Relaxed structures: CaNiSi3

One point defect at a time was put into CaNiSi3: Si vacancy (4-fold site); Ni-on-Ca antisite. The perfect cell has 25 atoms. Its lattice was held, and the atoms relaxed.

CaNiSi3 (I4mm), relaxed in r2SCAN+rVV10:
{"group": "I4mm", "cell": {"a": 4.049, "c": 9.648}, "sites": [["Ca", "2a", 0, 0, 0.0004], ["Ni", "2a", 0, 0, 0.3573], ["Si", "2a", 0, 0, 0.5914], ["Si", "4b", 0, 0.5, 0.2483]]}

A neutral Si vacancy (4-fold site) in CaNiSi3 (I4mm), 25-atom cell, relaxed in r2SCAN:
24
Lattice="6.0893 2.0298 -4.8336 6.0893 2.0298 4.8336 2.0298 -6.0893 4.8336" pbc="T T T"
Si 6.07 0.033 -2.46
Si 8.122 2.023 -2.425
Ni 6.071 2.019 -1.338
Ca 4.056 -0.007 0.035
Ca 8.119 0 0
Si 6.102 -2.044 0.856
Si 10.137 2.044 0.856
Si 10.12 -2.052 0.967
Si 6.089 -4.06 2.394
Si 4.079 -2.062 2.374
Si 8.097 -2.051 2.412
Si 6.06 -0.006 2.389
Si 10.178 0.006 2.389
Si 8.141 2.051 2.412
Ni 8.119 0 3.418
Ni 4.078 -4.049 3.496
Ni 4.053 -0.116 3.459
Ni 12.185 0.116 3.459
Ca 10.177 -2.019 4.758
Ca 6.062 2.019 4.758
Ca 6.093 -2.023 4.868
Si 8.119 0 5.691
Si 8.148 -4.037 5.8
Si 8.116 -2.023 7.242

A neutral Si vacancy (4-fold site) in CaNiSi3 (I4mm), 25-atom cell, relaxed in PBEsol:
24
Lattice="6.0703 2.0234 -4.802 6.0703 2.0234 4.802 2.0234 -6.0703 4.802" pbc="T T T"
Si 6.046 0.019 -2.435
Si 8.093 2.018 -2.406
Ni 6.052 2.008 -1.328
Ca 4.045 -0.019 0.03
Ca 8.094 0 0.004
Si 6.09 -2.038 0.841
Si 10.097 2.038 0.841
Si 6.07 -4.047 2.381
Si 4.071 -2.042 2.367
Si 8.078 -2.046 2.398
Si 6.045 -0.004 2.371
Si 10.142 0.004 2.371
Si 8.109 2.046 2.398
Ni 4.042 -0.075 3.422
Ni 8.094 0 3.396
Ni 12.146 0.075 3.422
Ni 4.065 -4.032 3.474
Ca 10.138 -2.013 4.745
Ca 6.049 2.013 4.745
Ca 6.072 -2.005 4.832
Si 8.094 0 5.652
Si 4.048 -4.068 5.757
Si 8.093 -4.026 5.757
Si 8.094 -2.018 7.198

A neutral Si vacancy (4-fold site) in CaNiSi3 (I4mm), 25-atom cell, relaxed in r2SCAN+rVV10:
24
Lattice="6.0736 2.0245 -4.8239 6.0736 2.0245 4.8239 2.0245 -6.0736 4.8239" pbc="T T T"
Si 6.055 0.029 -2.453
Si 8.1 2.019 -2.419
Ni 6.055 2.012 -1.332
Ca 4.046 -0.009 0.032
Ca 8.098 0 0
Si 6.087 -2.04 0.852
Si 10.109 2.04 0.852
Si 10.102 -2.046 0.965
Si 6.074 -4.049 2.39
Si 4.068 -2.053 2.371
Si 8.077 -2.047 2.408
Si 6.045 -0.005 2.384
Si 10.151 0.005 2.384
Si 8.119 2.047 2.408
Ni 8.098 0 3.413
Ni 4.068 -4.036 3.492
Ni 4.043 -0.105 3.45
Ni 12.154 0.105 3.45
Ca 10.149 -2.014 4.749
Ca 6.048 2.014 4.749
Ca 6.077 -2.016 4.856
Si 8.098 0 5.679
Si 8.119 -4.027 5.789
Si 8.097 -2.019 7.228

A neutral Ni-on-Ca antisite in CaNiSi3 (I4mm), 25-atom cell, relaxed in r2SCAN:
{"group": "I4", "cell": {"a": 9.077, "c": 9.667}, "sites": [["Ca", "8c", 0.0964, 0.6994, 0.491], ["Ni", "2a", 0, 0, 0.1459], ["Ni", "2a", 0, 0, 0.6309], ["Ni", "8c", 0.1001, 0.7003, 0.138], ["Si", "2a", 0, 0, 0.3955], ["Si", "4b", 0, 0.5, 0.2464], ["Si", "8c", 0.0936, 0.7132, 0.9061], ["Si", "8c", 0.1005, 0.1968, 0.7459], ["Si", "8c", 0.1053, 0.2095, 0.2456]]}

A neutral Ni-on-Ca antisite in CaNiSi3 (I4mm), 25-atom cell, relaxed in PBEsol:
{"group": "I4", "cell": {"a": 9.049, "c": 9.604}, "sites": [["Ca", "8c", 0.0963, 0.6992, 0.4904], ["Ni", "2a", 0, 0, 0.1426], ["Ni", "2a", 0, 0, 0.6303], ["Ni", "8c", 0.0999, 0.7004, 0.1385], ["Si", "2a", 0, 0, 0.3957], ["Si", "4b", 0, 0.5, 0.2468], ["Si", "8c", 0.0934, 0.7143, 0.9073], ["Si", "8c", 0.1001, 0.1971, 0.7451], ["Si", "8c", 0.1054, 0.2095, 0.246]]}

A neutral Ni-on-Ca antisite in CaNiSi3 (I4mm), 25-atom cell, relaxed in r2SCAN+rVV10:
{"group": "I4", "cell": {"a": 9.054, "c": 9.648}, "sites": [["Ca", "8c", 0.0963, 0.6994, 0.491], ["Ni", "2a", 0, 0, 0.1441], ["Ni", "2a", 0, 0, 0.6305], ["Ni", "8c", 0.1, 0.7004, 0.138], ["Si", "2a", 0, 0, 0.3954], ["Si", "4b", 0, 0.5, 0.2465], ["Si", "8c", 0.0933, 0.7137, 0.9066], ["Si", "8c", 0.1005, 0.1967, 0.7457], ["Si", "8c", 0.1053, 0.2094, 0.2458]]}
